Hexagonal Sr3WV2O9 from first principles

The starting structure is that of Ba3Cr2WO9 (P63/mmc), with Cr replaced by V, and Ba replaced by Sr.

VASP relaxed the atoms and the lattice in PBE+U, with PBE PAW potentials (O, V_pv, Sr_sv, W_sv), a 520 eV cutoff, Gaussian smearing of 0.05 eV, U = 3.25 eV on V d, U = 6.2 eV on W d and 5×5×2 k-points along the computed cell's own vectors. r2SCAN was run once at that geometry, with no U, from the same starting spins. The spins are collinear and spin–orbit coupling is left out, so no moment has an orbital part. An atom's moment is the part within a sphere round it, so the atoms' moments needn't add up to the cell's. In a test, such moments on V to Ni lay typically 0.2 to 0.4 μB from measured ordered moments. In a test, a search of spin orders like the one below ended with antiparallel spins for three in four known antiferromagnets, and with parallel ones for seven in eight ferromagnets.

Computing times, on virtual CPUs of a shared Intel Xeon server
Method | k-points | Work | Runs | Total CPU time
PBE+U (VASP) | 5×5×2 | 1 cell of 30 atoms, relaxed | 8 | 7.3 h
r2SCAN (VASP) | 5×5×2 | 1 cell of 30 atoms, fixed geometry | 1 | 69 min
A total includes any relaxation, mostly from another method's geometry, and further runs for band edges, spin states, other properties or references, whose cells and meshes can differ.

A machine-learned potential finds that the relaxed structure, once disturbed, distorts and gains about 9 meV per atom or more. The PBE+U formation energy is against the pure elements, each relaxed by the same method but with no U on V or W. It includes the fitted corrections of Wang et al. (2021) that the Materials Project uses: −0.687 eV for each O, −1.700 eV for each V and −4.438 eV for each W. In a test on known compounds, such values lay typically 0.05 eV per atom from measured enthalpies, and over 0.18 in one case of ten. It doesn't show whether the crystal is stable against other compounds.

The crystal is hexagonal (P63/mmc). Its 30-atom cell in fractional coordinates:
a, b, c = 5.676, 5.676, 14.225 Å; α, β, γ = 90°, 90°, 120°
O 0.4906 0.9812 0.75
O 0.0188 0.5094 0.75
O 0.4906 0.5094 0.75
O 0.5094 0.0188 0.25
O 0.9812 0.4906 0.25
O 0.5094 0.4906 0.25
O 0.8399 0.6797 0.0801
O 0.3203 0.1601 0.4199
O 0.8399 0.1601 0.4199
O 0.8399 0.1601 0.0801
O 0.3203 0.1601 0.0801
O 0.1601 0.3203 0.9199
O 0.6797 0.8399 0.9199
O 0.1601 0.8399 0.9199
O 0.8399 0.6797 0.4199
O 0.1601 0.8399 0.5801
O 0.1601 0.3203 0.5801
O 0.6797 0.8399 0.5801
V 0.6667 0.3333 0.3437
V 0.3333 0.6667 0.8437
V 0.6667 0.3333 0.1563
V 0.3333 0.6667 0.6563
Sr 0 0 0.75
Sr 0 0 0.25
Sr 0.6667 0.3333 0.8835
Sr 0.6667 0.3333 0.6165
Sr 0.3333 0.6667 0.1165
Sr 0.3333 0.6667 0.3835
W 0 0 0.5
W 0 0 0

Spin moments in μB, in the same order of atoms:
PBE+U: 0.01 0.01 0.01 −0.01 −0.01 −0.01 0.00 0.00 0.00 0.00 0.00 0.00 0.00 0.00 0.00 0.00 0.00 0.00 1.82 −1.82 1.82 −1.82 0.00 0.00 0.00 0.00 0.00 0.00 0.00 0.00
r2SCAN: 0.03 0.03 0.03 −0.03 −0.03 −0.03 −0.02 −0.02 −0.02 −0.02 −0.02 0.02 0.02 0.02 −0.02 0.02 0.02 0.02 1.68 −1.68 1.68 −1.68 0.00 0.00 0.00 0.00 0.00 0.00 0.00 0.00

Net spin moment of the 30-atom cell: PBE+U gives 0.00 μB, r2SCAN gives 0.00 μB
Formation energy: PBE+U gives −2.838 eV/atom
Volume: PBE+U gives 13.23 Å³ per atom

In PBE+U the state given has antiparallel spins that cancel, and a gap at the computed k-points. Its spins started with sizes of 3 μB on V. The crystal was first relaxed from a start with parallel spins, and two other patterns of signs were then tried at that geometry. The lower lay 7 meV per atom of V below the first state, so it was relaxed in its turn and is the one given. The first had parallel spins, with a net moment of 8.00 μB for this cell. So small a difference leaves the true order open. The relaxation kept the symmetry of the atoms and their starting spins. Any distortions of under 0.02 Å were then averaged out.